Orthorhombic Eu2Zn4SiGe3 from first principles

This crystal was derived from EuZn2Si2 (I4/mmm) by replacing 75% of the Si by Ge in an ordered pattern.

Method
PBEsol: plane-wave DFT (our DFT code), gave the structure
HSE06: hybrid DFT (our DFT code), at the PBEsol geometry

Computing times, on virtual CPUs of a shared AMD EPYC server
Method | k-points | One run
PBEsol (our DFT code) | 6×5×6 | 2.9 min on 1 CPU
r2SCAN (VASP) | 6×5×6 | not given
HSE06 (our DFT code) | 6×5×6 | 2.5 min on 12 CPUs
One run is the wall time to compute the 10-atom cell from scratch, at fixed geometry with those k-points, plus any analysis of its bands, orbitals and charges, which differs between methods.

PBEsol: Without U the 4f levels lie too near the Fermi level. HSE06: An open 4f shell can settle in one of several states, which need not be the lowest. HSE06 tends to make a metal's bands too wide and its moments too large, so a GGA is often nearer to measurement. The density of states is a broadened average over interpolated bands, and can be 20% or more from the value at the Fermi level itself. Bulk Eu2Zn4SiGe3 was computed with parallel spins. At its relaxed geometry under PBEsol, the lower of two antiparallel starts ends within 15 meV per magnetic atom, so the true order is left open.

Properties
Formation energy (eV/atom): PBEsol gives −0.440
Spin moment per atom (μB): PBEsol gives 1.38, HSE06 gives 1.41
Volume per atom (Å³): PBEsol gives 18.49
Density of states within 0.4 eV of E_F (states/eV per atom): PBEsol gives 0.79, HSE06 gives 0.24

It has no band gap in PBEsol. It has none in HSE06 either.

Stability
At 0 K, PBEsol finds it unstable, with imaginary vibration at the zone centre (down to 32i cm⁻¹).

Structure
The crystal is orthorhombic (Amm2). Its primitive cell in JSON:
{"lattice_angstrom": [[4.1969, 4.1969, 0.0], [4.1929, -4.1929, 0.0], [-2.0984, -2.0984, -5.2525]], "species": ["Ge", "Ge", "Ge", "Si", "Zn", "Zn", "Zn", "Zn", "Eu", "Eu"], "fractional": [[0.6139, 0.0, 0.2277], [0.117, 0.5, 0.234], [0.8798, 0.5, 0.7597], [0.3839, 0.0, 0.7677], [0.4958, 0.244, 0.5029], [0.0071, 0.756, 0.5029], [0.0071, 0.244, 0.5029], [0.4958, 0.756, 0.5029], [0.998, 0.0, 0.996], [0.5015, 0.5, 0.003]]}